Trigonal ScSb3Se3Te3 from first principles

ScSb3Se3Te3 was derived from BiSb3Se3Te3 (R3m; itself made from BiSb3Te6 by substitution) by replacing Bi by Sc.

How was it computed?
The geometry is from PBE+D3(BJ) (VASP, 450 eV cutoff) under symmetry constraints. Single-point runs followed with G0W0@PBE (VASP). Values from the machine-learned potential SevenNet-0+D3(BJ) follow a separate relaxation.

Computing times, on virtual CPUs of a shared server
Method | k-points | One run
PBE+D3(BJ) (VASP) | 7×7×7 | 1.8 min on 8 CPUs
G0W0@PBE (VASP) | 3×3×3 | 2.8 h on 8 CPUs
SevenNet-0+D3(BJ) | n/a | under 1 s on 1 CPU
One run is the wall time to compute the 10-atom cell from scratch, at fixed geometry with those k-points, plus any analysis of its bands, orbitals and charges, which differs between methods.

The G0W0@PBE k-mesh misses a band edge, which was reached by a step of 0.13 eV along the PBE+D3(BJ) bands. Spin-orbit coupling is left out of the properties listed below, though the crystal holds Te.

Where are the atoms?
The crystal is trigonal (R3m). Its primitive cell in extended XYZ format, in Å:
10
Lattice="2.0428 3.5382 0 -2.0428 3.5382 0 0 -2.3588 19.3533" pbc="T T T"
Se 0 0 6.561
Se 0 2.359 15.72
Se 0 2.359 9.429
Sb 0 0 17.268
Sb 0 4.718 2.022
Sb 0 0 11.402
Te 0 2.359 3.795
Te 0 4.718 13.157
Te 0 4.718 19.253
Sc 0 4.718 7.837

What does the calculation predict?
Band gap (eV): PBE+D3(BJ) gives 0.31, G0W0@PBE gives 0.49
Formation energy (eV/atom): PBE+D3(BJ) gives −0.528, SevenNet-0+D3(BJ) gives −0.558
Volume per atom (Å³): PBE+D3(BJ) gives 27.98, SevenNet-0+D3(BJ) gives 28.06
Bulk modulus (GPa): SevenNet-0+D3(BJ) gives 41

In PBE+D3(BJ) the gap is direct; the valence edge is mainly Se p and Te p. mBJ in the program VASP has no result, as it failed a test of convergence.

What is known of its stability?
At 0 K, SevenNet-0+D3(BJ) finds no imaginary vibration in a supercell of 40 atoms.